Computed properties of TaCu3 (P-6m2)

This crystal was built from TaAu3 (P-6m2) by replacing Au by Cu.

We optimised the atoms and lattice with plane-wave r2SCAN in our DFT code, keeping the symmetry. For comparison we relaxed it with PBEsol (our DFT code).

Computing times, on virtual CPUs of a shared AMD EPYC server
Method | k-points | One run
r2SCAN (our DFT code) | 15×15×4 | 45 s on 1 CPU
PBEsol (our DFT code) | 15×15×4 | 24 s on 1 CPU
rMS-RPBEl (VASP) | 15×15×4 | not given
MS2 (GPAW) | 15×15×4 | not given
HSE06 (our DFT code) | 12×12×3 | 67 s on 2 CPUs
One run is the wall time to compute the 4-atom cell from scratch, at fixed geometry with those k-points, plus any analysis of its bands, orbitals and charges, which differs between methods.

The plasma energy is the unscreened one, from the bands' slopes on the Fermi surface, which was sampled on a fine grid of its own, and not on the k-mesh. It is not the plasmon's energy, which is shifted by transitions between bands. Among metals that have been measured, Drude fits to optical data mostly come within 10% of such values for simple and noble metals. They are up to about 40% lower for transition metals and their compounds, and lower still for strongly correlated ones. The mean over directions is a root mean square. Spin-orbit coupling can matter with Ta: in tests on metals with 5d elements, it lowered the plasma energy by 5% typically and 17% at most. The resistivity is only the part that phonons cause in a perfect, ordered crystal, by the Boltzmann equation with harmonic phonons and no thermal expansion. In tests, half of 74 compounds measured 1.1 to 2 times r2SCAN's value, or 1.2 to 2.1 times PBEsol's, in part from their defects. A quarter measured more, carbides often several times as much, and a few about a third less than was computed. Spin-orbit coupling is left out, and can matter with Ta: in tests with Ta, W, Re, Ir and Pt, leaving it out put the resistivity 4 to 36% low. The mean over directions is the inverse of the mean conductivity, and is near a polycrystal's value.

The crystal is hexagonal (P-6m2). Its primitive cell in POSCAR format:
TaCu3
1.0
2.716 0 0
-1.358 2.3522 0
0 0 8.487
Ta Cu
1 3
Direct
0 0 0
0 0 0.5
0.3333 0.6667 0.2673
0.3333 0.6667 0.7327

At 0 K, r2SCAN finds no imaginary vibration in a supercell of 200 atoms. In r2SCAN it is unstable against its elements.

Property | Method and value
Formation energy (eV/atom) | r2SCAN gives 0.207, PBEsol gives 0.187
Volume per atom (Å³) | r2SCAN gives 13.55, PBEsol gives 13.34
Resistivity from phonons at 300 K (mean over directions), in μΩ cm | r2SCAN gives 25.2, PBEsol gives 22.3
Drude plasma energy (mean over directions), in eV | r2SCAN gives 6.30, PBEsol gives 6.25

It has no band gap in r2SCAN. It has none in HSE06 either.